Relaxed structures: Ba3Al5

One point defect at a time was put into Ba3Al5: Al vacancy (10-fold site); Ba vacancy (14-fold site). The perfect cell has 32 atoms. Its lattice was held, and the atoms relaxed.

Ba3Al5 (P63/mmc), relaxed in r2SCAN:
{"group": "P6_3/mmc", "cell": {"a": 6.019, "c": 14.942}, "sites": [["Al", "4f", "1/3", "2/3", 0.1149], ["Al", "6h", 0.1579, 0.3158, 0.25], ["Ba", "2a", 0, 0, 0], ["Ba", "4f", "1/3", "2/3", 0.6261]]}

Ba3Al5 (P63/mmc), relaxed in PBEsol:
{"group": "P6_3/mmc", "cell": {"a": 5.934, "c": 14.675}, "sites": [["Al", "4f", "1/3", "2/3", 0.6108], ["Al", "6h", 0.1585, 0.3169, 0.75], ["Ba", "2a", 0, 0, 0], ["Ba", "4f", "1/3", "2/3", 0.127]]}

Ba3Al5 (P63/mmc), relaxed in r2SCAN+D3(BJ):
{"group": "P6_3/mmc", "cell": {"a": 5.981, "c": 14.838}, "sites": [["Al", "4f", "1/3", "2/3", 0.1141], ["Al", "6h", 0.158, 0.3159, 0.25], ["Ba", "2a", 0, 0, 0], ["Ba", "4f", "1/3", "2/3", 0.6259]]}

A neutral Al vacancy (10-fold site) in Ba3Al5 (P63/mmc), 32-atom cell, relaxed in r2SCAN:
{"group": "Amm2", "cell": {"a": 29.884, "b": 6.019, "c": 10.425}, "sites": [["Al", "2b", 0.5, 0, 0.1572], ["Al", "4c", 0.0558, 0, 0.3374], ["Al", "4c", 0.1784, 0, 0.6632], ["Al", "4c", 0.2465, 0, 0.8389], ["Al", "4c", 0.3146, 0, 0.6641], ["Al", "4c", 0.4315, 0, 0.3314], ["Al", "4d", 0, 0.2117, 0.9364], ["Al", "4e", 0.5, 0.2385, 0.9183], ["Al", "8f", 0.2464, 0.2379, 0.076], ["Ba", "4c", 0.0606, 0, 0.6796], ["Ba", "4c", 0.1262, 0, 0.9984], ["Ba", "4c", 0.1825, 0, 0.3306], ["Ba", "4c", 0.3098, 0, 0.3301], ["Ba", "4c", 0.3749, 0, 0.9971], ["Ba", "4c", 0.4371, 0, 0.6647]]}

A neutral Al vacancy (10-fold site) in Ba3Al5 (P63/mmc), 32-atom cell, relaxed in PBEsol:
{"group": "Amm2", "cell": {"a": 29.349, "b": 5.934, "c": 10.278}, "sites": [["Al", "2b", 0.5, 0, 0.843], ["Al", "4c", 0.0602, 0, 0.6599], ["Al", "4c", 0.1771, 0, 0.3378], ["Al", "4c", 0.2472, 0, 0.1626], ["Al", "4c", 0.3172, 0, 0.3368], ["Al", "4c", 0.4296, 0, 0.669], ["Al", "4d", 0, 0.2188, 0.0607], ["Al", "4e", 0.5, 0.239, 0.0823], ["Al", "8f", 0.247, 0.2385, 0.9244], ["Ba", "4c", 0.0606, 0, 0.3172], ["Ba", "4c", 0.1263, 0, 0.002], ["Ba", "4c", 0.1835, 0, 0.6702], ["Ba", "4c", 0.3098, 0, 0.6708], ["Ba", "4c", 0.3751, 0, 0.0036], ["Ba", "4c", 0.4375, 0, 0.3358]]}

A neutral Al vacancy (10-fold site) in Ba3Al5 (P63/mmc), 32-atom cell, relaxed in r2SCAN+D3(BJ):
{"group": "Amm2", "cell": {"a": 29.676, "b": 5.981, "c": 10.359}, "sites": [["Al", "2a", 0, 0, 0.157], ["Al", "4c", 0.0689, 0, 0.3311], ["Al", "4c", 0.1851, 0, 0.664], ["Al", "4c", 0.2536, 0, 0.8386], ["Al", "4c", 0.322, 0, 0.6631], ["Al", "4c", 0.4443, 0, 0.3365], ["Al", "4d", 0, 0.2387, 0.918], ["Al", "4e", 0.5, 0.2122, 0.9384], ["Al", "8f", 0.2537, 0.2379, 0.076], ["Ba", "4c", 0.0631, 0, 0.6644], ["Ba", "4c", 0.1254, 0, 0.997], ["Ba", "4c", 0.1902, 0, 0.33], ["Ba", "4c", 0.318, 0, 0.3305], ["Ba", "4c", 0.3743, 0, 0.9983], ["Ba", "4c", 0.4395, 0, 0.6803]]}

A neutral Ba vacancy (14-fold site) in Ba3Al5 (P63/mmc), 32-atom cell, relaxed in r2SCAN:
31
Lattice="6.019 0 0 -3.0095 5.2126 0 0 0 29.8839" pbc="T T T"
Ba 0 0 0.525
Al 3.01 1.738 1.867
Al 1.365 0.788 3.711
Al 4.654 0.788 3.711
Al 3.01 3.637 3.711
Ba 0 3.475 5.342
Al 3.01 1.738 5.599
Ba 0 0 7.269
Al 0 3.475 9.068
Ba 3.01 1.738 9.24
Al 0 1.656 11.112
Al -1.576 4.385 11.112
Al 1.576 4.385 11.112
Ba 3.01 1.738 12.988
Al 0 3.475 13.154
Ba 0 0 14.896
Al 3.01 1.738 16.642
Ba 0 3.475 16.807
Al 1.432 0.827 18.681
Al 4.587 0.827 18.681
Al 3.01 3.559 18.681
Ba 0 3.475 20.546
Al 3.01 1.738 20.721
Ba 0 0 22.46
Al 0 3.475 24.211
Ba 3.01 1.738 24.371
Al 0 1.641 26.235
Al -1.588 4.392 26.235
Al 1.588 4.392 26.235
Ba 3.01 1.738 28.135
Al 0 3.475 28.245

A neutral Ba vacancy (14-fold site) in Ba3Al5 (P63/mmc), 32-atom cell, relaxed in PBEsol:
31
Lattice="5.9339 0 0 -2.967 5.1389 0 0 0 29.3492" pbc="T T T"
Ba 0 0 0.441
Al 2.967 1.713 1.673
Al 1.387 0.801 3.617
Al 4.547 0.801 3.617
Al 2.967 3.537 3.617
Ba 0 3.426 5.265
Al 2.967 1.713 5.601
Ba 0 0 7.146
Al 0 3.426 8.862
Ba 2.967 1.713 9.112
Al 0 1.639 10.934
Al -1.548 4.319 10.934
Al 1.548 4.319 10.934
Ba 2.967 1.713 12.762
Al 0 3.426 13.001
Ba 0 0 14.643
Al 2.967 1.713 16.297
Ba 0 3.426 16.526
Al 1.416 0.817 18.357
Al 4.518 0.817 18.357
Al 2.967 3.504 18.357
Ba 0 3.426 20.184
Al 2.967 1.713 20.418
Ba 0 0 22.026
Al 0 3.426 23.714
Ba 2.967 1.713 23.945
Al 0 1.629 25.769
Al -1.556 4.324 25.769
Al 1.556 4.324 25.769
Ba 2.967 1.713 27.572
Al 0 3.426 27.828

A neutral Ba vacancy (14-fold site) in Ba3Al5 (P63/mmc), 32-atom cell, relaxed in r2SCAN+D3(BJ):
31
Lattice="5.9807 0 0 -2.9903 5.1794 0 0 0 29.6764" pbc="T T T"
Ba 0 0 0.48
Al 2.99 1.726 1.797
Al 1.372 0.792 3.667
Al 4.609 0.792 3.667
Al 2.99 3.596 3.667
Ba 0 3.453 5.323
Al 2.99 1.726 5.584
Ba 0 0 7.223
Al 0 3.453 9
Ba 2.99 1.726 9.181
Al 0 1.647 11.044
Al -1.564 4.356 11.044
Al 1.564 4.356 11.044
Ba 2.99 1.726 12.91
Al 0 3.453 13.085
Ba 0 0 14.797
Al 2.99 1.726 16.52
Ba 0 3.453 16.691
Al 1.424 0.822 18.557
Al 4.557 0.822 18.557
Al 2.99 3.535 18.557
Ba 0 3.453 20.414
Al 2.99 1.726 20.594
Ba 0 0 22.298
Al 0 3.453 24.033
Ba 2.99 1.726 24.198
Al 0 1.634 26.055
Al -1.576 4.363 26.055
Al 1.576 4.363 26.055
Ba 2.99 1.726 27.929
Al 0 3.453 28.072
